Crystal record: MnCo2In3 (P4/mmm)

MnCo2In3 was derived from MnCo2Al3 (P4/mmm) by replacing Al by In.

How was it computed?
We optimised the atoms and lattice with plane-wave PBEsol in our DFT code, keeping the symmetry. For comparison we relaxed it with the hybrid HSEsol (our DFT code) and the machine-learned potential MACE-MPA-0.

Computing times, on virtual CPUs of a shared AMD EPYC server
Method | k-points | One run
PBEsol (our DFT code) | 12×12×4 | 67 s on 1 CPU
MS-B86bl (VASP) | 12×12×4 | not given
HSEsol (our DFT code) | 10×10×3 | 48 s on 8 CPUs
MACE-MPA-0 | n/a | under 1 s on 1 CPU
PBEsol+DMFT (w2dynamics) | 14×14×4 | not given
One run is the wall time to compute the 6-atom cell from scratch, at fixed geometry with those k-points, plus any analysis of its bands, orbitals and charges, which differs between methods. DMFT's k-points and times are for primitive cells, which can have fewer atoms, and one run covers its bands and all the iterations of its loop.

The formation energy's elemental references include antiferromagnetic fcc Mn. HSEsol tends to make a metal's bands too wide and its moments too large, so a GGA is often nearer to measurement. HSEsol is HSE06's screened hybrid on PBEsol in place of PBE. The density of states is a broadened average over interpolated bands, and can be 20% or more from the value at the Fermi level itself. Bulk MnCo2In3 was computed with parallel spins. At its relaxed geometry under PBEsol, the lower of two antiparallel starts ends within 15 meV per magnetic atom, so the true order is left open.

Where are the atoms?
The crystal is tetragonal (P4/mmm). Its primitive cell in fractional coordinates:
a, b, c = 3.017, 3.017, 10.012 Å; α, β, γ = 90°, 90°, 90°
In 0.5 0.5 0.5
In 0.5 0.5 0.1816
In 0.5 0.5 0.8184
Mn 0 0 0
Co 0 0 0.3419
Co 0 0 0.6581

What is known of its stability?
At 0 K, PBEsol finds no imaginary vibration at the zone centre. In PBEsol it is unstable against its elements.

What does the calculation predict?
Formation energy (eV/atom): PBEsol gives 0.150, MACE-MPA-0 gives 0.148
Spin moment per atom (μB): PBEsol gives 0.42, HSEsol gives 1.18
Volume per atom (Å³): PBEsol gives 15.19, MACE-MPA-0 gives 16.12
Bulk modulus (GPa): PBEsol gives 121, MACE-MPA-0 gives 104
Density of states at E_F (states/eV per atom): PBEsol gives 0.60, HSEsol gives 0.37
Shear modulus (GPa): PBEsol gives 54, MACE-MPA-0 gives 41

It has no band gap in PBEsol, and the states at the Fermi level are mainly Co d and Mn d. It has none in HSEsol either. The hybrid HSE06 in our DFT code has no result, as its electronic state failed the program's own checks. Dynamical mean-field theory (PBEsol+DMFT in w2dynamics; U = 7.3 eV and J = 0.88 eV on Co d; U = 6 eV and J = 0.76 eV on Mn d) describes the paramagnet at 600 K. Such results depend on U and J. The paramagnet is a bad metal, in which d electrons of Mn scatter too strongly to form quasiparticles, so it has no mass enhancement. It has unscreened d moments of up to 3.1 μB.